Monoclinic La2Ir2Ga3Sb3 from first principles

The starting structure is that of LaIrSi3 (I4mm), with Si replaced by equal parts of Ga and Sb in one ordered arrangement.

How was it computed?
Structure relaxed by PBE in the program GPAW. Relaxed separately: the machine-learned potential PET-MAD-S 1.6.

Computing times, on virtual CPUs of a shared server
Method | k-points | One run
PBE (GPAW) | 8×8×4 | 11 min on 8 CPUs
rSCAN (VASP) | 8×8×4 | not given
PET-MAD-S 1.6 | n/a | under 1 s on 1 CPU
One run is the wall time to compute the 10-atom cell from scratch, at fixed geometry with those k-points, plus any analysis of its bands, orbitals and charges, which differs between methods.

The density of states is a broadened average over interpolated bands, and can be 20% or more from the value at the Fermi level itself. The k-mesh alone can make changes of about 3% in the density of states, so its trend here is hardly resolved.

Where are the atoms?
The crystal is monoclinic, Cm (No. 8), with a = 11.643 Å, b = 4.644 Å, c = 9.325 Å, β = 112.5°. Its sites are Ga 2a (0.7483, 0, 0.097), 2a (0.2347, 0, 0.870), 2a (0.5715, 0, 0.800); Sb 2a (0.2526, 0, 0.372), 2a (0.5731, 0, 0.275), 2a (0.7430, 0, 0.658); La 2a (0.0061, 0, 0.995), 2a (0.0083, 0, 0.513); Ir 2a (0.3374, 0, 0.158), 2a (0.3460, 0, 0.673).

What is known of its stability?
At 0 K, PET-MAD-S 1.6 finds no imaginary vibration in a supercell of 40 atoms.

What does the calculation predict?
Formation energy (eV/atom): PBE gives −0.626, PET-MAD-S 1.6 gives −0.724
Volume per atom (Å³): PBE gives 23.29, PET-MAD-S 1.6 gives 22.82
Bulk modulus (GPa): PET-MAD-S 1.6 gives 85
Density of states at E_F (states/eV per atom): PBE gives 0.36

It has no band gap in PBE.